Computed properties of PbSnSb2 (P3m1)

This crystal was derived from CdSnSb2 (P3m1; itself made from InN by substitution) by replacing Cd by Pb.

Structure relaxed by PBEsol in the program VASP. Also run on that structure: LAK (VASP). Relaxed separately: the machine-learned potential PET-OMat-S.

Computing times, on virtual CPUs of a shared server
Method | k-points | One run
PBEsol (VASP) | 9×9×5 | 63 s on 1 CPU
LAK (VASP) | 9×9×5 | 11 min on 2 CPUs
PET-OMat-S | n/a | under 1 s on 1 CPU
One run is the wall time to compute the 4-atom cell from scratch, at fixed geometry with those k-points, plus any analysis of its bands, orbitals and charges, which differs between methods.

The cell's proportions changed by 38% as it relaxed. A machine-learned potential finds that this structure, once disturbed, distorts and gains at least 64 meV per atom. The relaxed crystal lies within 0.1 Å of the higher symmetry P-6m2. In a test of crystals so near a higher symmetry, about one in twenty had stopped over 1 meV per atom short of its minimum. The density of states is a broadened average over interpolated bands, and can be 20% or more from the value at the Fermi level itself. The Fermi velocity is from interpolated bands, which at times puts it 10 to 20% too low.

The crystal is trigonal (P3m1). Its primitive cell in extended XYZ format, in Å:
4
Lattice="5.1915 0 0 -2.5958 -4.496 0 0 0 -6.118" pbc="T T T"
Pb 0 0 -3.417
Sn 0 -2.997 -0.376
Sb 0 0 -0.36
Sb 0 -2.997 -3.434

At 0 K, PBEsol finds no imaginary vibration at the zone centre, though PET-OMat-S finds almost no stiffness against one strain. In PBEsol it is unstable against its elements.

Formation energy (eV/atom): PBEsol gives 0.115, PET-OMat-S gives 0.112
Volume per atom (Å³): PBEsol gives 35.70, PET-OMat-S gives 38.01
Density of states at E_F (states/eV per atom): PBEsol gives 0.27, LAK gives 0.20
Highest phonon at Γ (cm⁻¹): PBEsol gives 145, PET-OMat-S gives 132
Mean Fermi velocity (10⁵ m/s): PBEsol gives 5.7, LAK gives 6.4

It has no band gap in PBEsol. With 12×12×7 k-points in place of 9×9×5, PBEsol gives a mean Fermi velocity of 6.6 × 10⁵ m/s.